Relaxed structures: CoSi

Biaxial strain was applied to CoSi in the (111) plane. Positive strain is tensile. The atoms and the rest of the lattice relaxed, so that the only stress is the imposed one.

CoSi (P213), +0.5% biaxial strain in the (111) plane, relaxed in PBE (VASP):
{"group": "R3", "cell": {"a": 6.295, "c": 7.644}, "sites": [["Co", "3a", 0, 0, 0.355], ["Co", "9b", 0.0962, 0.6932, 0.5482], ["Si", "3a", 0, 0, 0.6571], ["Si", "9b", 0.0424, 0.2714, 0.1145]]}

CoSi (P213), +1% biaxial strain in the (111) plane, relaxed in PBE (VASP):
{"group": "R3", "cell": {"a": 6.326, "c": 7.618}, "sites": [["Co", "3a", 0, 0, 0.3552], ["Co", "9b", 0.0957, 0.6929, 0.5479], ["Si", "3a", 0, 0, 0.6574], ["Si", "9b", 0.0425, 0.2717, 0.1145]]}

CoSi (P213), +1.5% biaxial strain in the (111) plane, relaxed in PBE (VASP):
{"group": "R3", "cell": {"a": 6.357, "c": 7.592}, "sites": [["Co", "3a", 0, 0, 0.3553], ["Co", "9b", 0.0952, 0.6926, 0.5477], ["Si", "3a", 0, 0, 0.6578], ["Si", "9b", 0.0426, 0.2719, 0.1146]]}

CoSi (P213), +1.5% biaxial strain in the (111) plane, other dimensions held, relaxed in PBE (VASP):
{"group": "R3", "cell": {"a": 6.357, "c": 7.671}, "sites": [["Co", "3a", 0, 0, 0.356], ["Co", "9b", 0.0952, 0.6918, 0.5477], ["Si", "3a", 0, 0, 0.6576], ["Si", "9b", 0.0429, 0.2718, 0.1144]]}
